Relaxed structures: Ag6InSn

In Ag6InSn, every Ag atom was replaced by Cu, Pd or Au. Each began in the structure of Ag6InSn, and the atoms and the lattice relaxed within its symmetry.

Ag6InSn (Fm-3m), relaxed in PBEsol (our DFT code):
{"group": "Fm-3m", "cell": {"a": 8.312}, "sites": [["Ag", "24d", 0, 0.25, 0.25], ["In", "4a", 0, 0, 0], ["Sn", "4b", 0, 0, 0.5]]}

Ag6InSn (Fm-3m), relaxed in GAM (VASP):
{"group": "Fm-3m", "cell": {"a": 8.656}, "sites": [["Ag", "24d", 0, 0.25, 0.25], ["In", "4a", 0, 0, 0], ["Sn", "4b", 0, 0, 0.5]]}

Ag6InSn (Fm-3m), relaxed in MS2 (VASP):
{"group": "Fm-3m", "cell": {"a": 8.316}, "sites": [["Ag", "24d", 0, 0.25, 0.25], ["In", "4a", 0, 0, 0], ["Sn", "4b", 0, 0, 0.5]]}

Cu6InSn (Fm-3m), relaxed in PBEsol (our DFT code):
{"group": "Fm-3m", "cell": {"a": 7.594}, "sites": [["Cu", "24d", 0, 0.25, 0.25], ["In", "4a", 0, 0, 0], ["Sn", "4b", 0, 0, 0.5]]}

Cu6InSn (Fm-3m), relaxed in GAM (VASP):
{"group": "Fm-3m", "cell": {"a": 7.825}, "sites": [["Cu", "24d", 0, 0.25, 0.25], ["In", "4a", 0, 0, 0], ["Sn", "4b", 0, 0, 0.5]]}

Cu6InSn (Fm-3m), relaxed in MS2 (VASP):
{"group": "Fm-3m", "cell": {"a": 7.557}, "sites": [["Cu", "24d", 0, 0.25, 0.25], ["In", "4a", 0, 0, 0], ["Sn", "4b", 0, 0, 0.5]]}

Pd6InSn (Fm-3m), relaxed in PBEsol (our DFT code):
{"group": "Fm-3m", "cell": {"a": 7.943}, "sites": [["In", "4a", 0, 0, 0], ["Pd", "24d", 0, 0.25, 0.25], ["Sn", "4b", 0, 0, 0.5]]}

Pd6InSn (Fm-3m), relaxed in GAM (VASP):
{"group": "Fm-3m", "cell": {"a": 8.156}, "sites": [["In", "4a", 0, 0, 0], ["Pd", "24d", 0, 0.25, 0.25], ["Sn", "4b", 0, 0, 0.5]]}

Pd6InSn (Fm-3m), relaxed in MS2 (VASP):
{"group": "Fm-3m", "cell": {"a": 7.944}, "sites": [["In", "4a", 0, 0, 0], ["Pd", "24d", 0, 0.25, 0.25], ["Sn", "4b", 0, 0, 0.5]]}

Au6InSn (Fm-3m), unstable to distortion according to a learned potential, relaxed in PBEsol (our DFT code):
{"group": "Fm-3m", "cell": {"a": 8.351}, "sites": [["Au", "24d", 0, 0.25, 0.25], ["In", "4a", 0, 0, 0], ["Sn", "4b", 0, 0, 0.5]]}

Au6InSn (Fm-3m), unstable to distortion according to a learned potential, relaxed in GAM (VASP):
{"group": "Fm-3m", "cell": {"a": 8.613}, "sites": [["Au", "24d", 0, 0.25, 0.25], ["In", "4a", 0, 0, 0], ["Sn", "4b", 0, 0, 0.5]]}

Au6InSn (Fm-3m), unstable to distortion according to a learned potential, relaxed in MS2 (VASP):
{"group": "Fm-3m", "cell": {"a": 8.318}, "sites": [["Au", "24d", 0, 0.25, 0.25], ["In", "4a", 0, 0, 0], ["Sn", "4b", 0, 0, 0.5]]}

Cu6InSn (Fm-3m), held on the lattice of Ag6InSn, relaxed in r2SCAN (our DFT code):
{"group": "Fm-3m", "cell": {"a": 8.411}, "sites": [["Cu", "24d", 0, 0.25, 0.25], ["In", "4a", 0, 0, 0], ["Sn", "4b", 0, 0, 0.5]]}

Cu6InSn (Fm-3m), held on the lattice of Ag6InSn, relaxed in PBEsol (our DFT code):
{"group": "Fm-3m", "cell": {"a": 8.312}, "sites": [["Cu", "24d", 0, 0.25, 0.25], ["In", "4a", 0, 0, 0], ["Sn", "4b", 0, 0, 0.5]]}

Cu6InSn (Fm-3m), held on the lattice of Ag6InSn, relaxed in GAM (VASP):
{"group": "Fm-3m", "cell": {"a": 8.655}, "sites": [["Cu", "24d", 0, 0.25, 0.25], ["In", "4a", 0, 0, 0], ["Sn", "4b", 0, 0, 0.5]]}

Cu6InSn (Fm-3m), held on the lattice of Ag6InSn, relaxed in MS2 (VASP):
{"group": "Fm-3m", "cell": {"a": 8.316}, "sites": [["Cu", "24d", 0, 0.25, 0.25], ["In", "4a", 0, 0, 0], ["Sn", "4b", 0, 0, 0.5]]}
